Computed properties of Sc2Au4Cd3 (P-3m1)

Sc2Au4Cd3 was modelled from Zr2Au4Zn3 (C2/m) by replacing Zn by Cd, then replacing Zr by Sc.

r2SCAN: meta-GGA DFT (our DFT code), gave the structure
PBEsol: plane-wave DFT (our DFT code), relaxed for itself
PET-MAD-S 1.6: machine-learned potential, relaxed for itself
HSEsol: hybrid DFT (our DFT code), relaxed for itself

Computing times, on virtual CPUs of a shared AMD EPYC server
Method | k-points | One run
r2SCAN (our DFT code) | 8×8×4 | 59 s on 1 CPU
PBEsol (our DFT code) | 8×8×4 | 41 s on 1 CPU
LAK (VASP) | 8×8×4 | not given
HSE06 (our DFT code) | 8×8×4 | 98 s on 8 CPUs
HSEsol (our DFT code) | 8×8×4 | 87 s on 8 CPUs
PET-MAD-S 1.6 | n/a | under 1 s on 1 CPU
One run is the wall time to compute the 9-atom cell from scratch, at fixed geometry with those k-points, plus any analysis of its bands, orbitals and charges, which differs between methods.

r2SCAN: This metal's shear constants change too much with the k-mesh or smearing to give. HSEsol tends to make a metal's bands too wide and its moments too large, so a GGA is often nearer to measurement. HSEsol is HSE06's screened hybrid on PBEsol in place of PBE. The density of states is a broadened average over interpolated bands, and can be 20% or more from the value at the Fermi level itself.

The crystal is trigonal (P-3m1). Its primitive cell in POSCAR format:
Sc2Au4Cd3
1.0
4.0756 -2.3602 0.318
4.0756 2.3602 0.318
-0.6961 0 8.9211
Cd Sc Au
3 2 4
Direct
0 0 0
0.3333 0.3333 0.4286
0.6667 0.6667 0.5714
0.3333 0.3333 0.7851
0.6667 0.6667 0.2149
0 0 0.3362
0 0 0.6638
0.3333 0.3333 0.1047
0.6667 0.6667 0.8953

Property | r2SCAN | PBEsol | PET-MAD-S 1.6 | HSEsol
Formation energy (eV/atom) | −0.539 | −0.517 | −0.528 | n/a
Volume per atom (Å³) | 19.19 | 18.64 | 19.35 | 18.65
Bulk modulus (GPa) | 101 | n/a | 84 | n/a
Density of states at E_F (states/eV per atom) | 0.49 | 0.51 | n/a | 0.42
Highest phonon at Γ (cm⁻¹) | n/a | 202 | 185 | n/a

It has no band gap in r2SCAN. It has none in HSE06 or HSEsol either.

At 0 K, PET-MAD-S 1.6 finds a vibration that is very soft or unstable.